Relaxed structures from a DFT study of C on O's site in MgAl2O4 (Fd-3m)

They can include metastable forms and reference structures, such as a clean host or a free molecule. Learned potentials proposed many of the starting structures, and made any amorphous part.

A periodic cell (Al24CMg12O47, charge -1, atomic moments summing to 0.6 μB), relaxed in r2SCAN:
84
Lattice="-8.0847 -4.0424 4.0424 -4.0424 4.0424 8.0847 -4.0424 8.0847 -4.0424" pbc="T T T"
Al -4.031 6.072 -2.028
Al -6.056 8.081 -2.012
O -5.93 6.184 -1.916
O -9.98 3.897 -0.147
O -4.137 6.179 -0.109
O -5.944 7.972 -0.106
Al -2.03 2.026 -0.007
Al -8.06 4.034 -0.012
Al -6.037 6.054 -0.007
O -3.929 1.904 0.12
O -6.122 4.138 0.09
O -7.899 5.919 0.056
Mg -11.16 5.012 0.89
Mg -7.07 1.028 1.028
Mg -7.083 9.07 1.016
O -3.933 0.092 1.941
O -10.209 1.925 1.901
O -2.124 1.908 1.914
O -7.889 4.082 1.884
O -6.158 5.937 1.906
Al -4.027 2.008 2.037
Al -6.024 4.031 1.999
Al -8.094 5.992 2.022
O -8.212 -0.1 2.112
O -5.918 2.135 2.122
O -12.233 3.934 2.126
O -4.122 3.93 2.137
C -10.034 6.136 2.108
O -8.216 7.958 2.13
Mg -9.128 3.11 2.999
Mg -5.067 7.061 3.043
Mg -5.079 -1.031 3.119
O -8.237 -1.893 3.896
O -10.015 -0.101 3.917
O -4.145 2.13 3.942
O -5.933 3.935 3.93
Al -8.106 0.034 4.027
Al -6.082 2.039 4.032
Al -4.028 4.033 4.048
Al -12.115 4.052 4.05
Al -10.09 6.083 4.047
O -8.129 6.199 3.996
O -9.976 8.049 3.996
Al -8.094 8.084 4.038
O -6.223 0.185 4.098
O -8.009 1.971 4.129
O -6.169 8.206 4.146
O -7.96 10.009 4.145
O -10.228 4.12 4.217
O -12.051 5.94 4.204
Mg -11.101 1.026 5.058
Mg -7.062 5.03 5.065
Mg -11.127 9.121 5.085
O -8.062 0.191 5.928
O -6.202 1.922 5.945
O -12.029 4.144 5.984
O -3.936 4.147 5.961
O -10.219 5.951 5.971
O -7.959 8.216 5.961
Al -6.146 -0.012 6.068
Al -8.112 2.053 6.051
Al -10.122 4.05 6.089
Al -12.132 6.053 6.069
Al -14.141 8.067 6.055
Al -6.07 8.094 6.052
O -10.017 2.15 6.204
O -8.201 3.944 6.199
O -14.047 6.155 6.165
O -5.965 6.176 6.165
O -12.234 7.962 6.165
Mg -9.047 -1.026 7.064
Mg -5.067 3.008 7.07
Mg -9.066 7.063 7.05
O -8.201 2.139 7.987
O -9.998 3.938 8.002
O -12.226 6.164 7.967
Al -10.103 2.022 8.102
Al -8.088 4.037 8.11
Al -14.141 6.057 8.073
O -10.203 0.102 8.195
O -12.016 1.905 8.202
O -6.172 4.148 8.198
O -10.217 1.908 10.011
Al -12.137 2.026 10.1
